Relaxed structures: MnAu4

In MnAu4, every Mn atom was replaced by Sc, V or Hf. Each began in the structure of MnAu4, and the atoms and the lattice relaxed within its symmetry.

MnAu4 (I4/m), spin-polarized, relaxed in BEEF-vdW (VASP):
{"group": "I4/m", "cell": {"a": 6.64, "c": 4.074}, "sites": [["Au", "8h", 0.1014, 0.705, 0.5], ["Mn", "2a", 0, 0, 0]]}

ScAu4 (I4/m), relaxed in HSE06 (our DFT code):
{"group": "I4/m", "cell": {"a": 6.608, "c": 4.06}, "sites": [["Au", "8h", 0.1021, 0.7027, 0.5], ["Sc", "2a", 0, 0, 0]]}

VAu4 (I4/m), spin-polarized, not the ground state, relaxed in r2SCAN (our DFT code):
{"group": "I4/m", "cell": {"a": 6.496, "c": 4.012}, "sites": [["Au", "8h", 0.1034, 0.7051, 0.5], ["V", "2a", 0, 0, 0]]}

VAu4 (I4/m), spin-polarized, not the ground state, relaxed in BEEF-vdW (VASP):
{"group": "I4/m", "cell": {"a": 6.597, "c": 4.11}, "sites": [["Au", "8h", 0.1032, 0.7049, 0.5], ["V", "2a", 0, 0, 0]]}

VAu4 (I4/m), spin-polarized, not the ground state, relaxed in HSE06 (our DFT code):
{"group": "I4/m", "cell": {"a": 6.556, "c": 3.955}, "sites": [["Au", "8h", 0.1024, 0.7057, 0.5], ["V", "2a", 0, 0, 0]]}

HfAu4 (I4/m), relaxed in BEEF-vdW (VASP):
{"group": "I4/m", "cell": {"a": 6.746, "c": 4.092}, "sites": [["Au", "8h", 0.105, 0.7061, 0.5], ["Hf", "2a", 0, 0, 0]]}
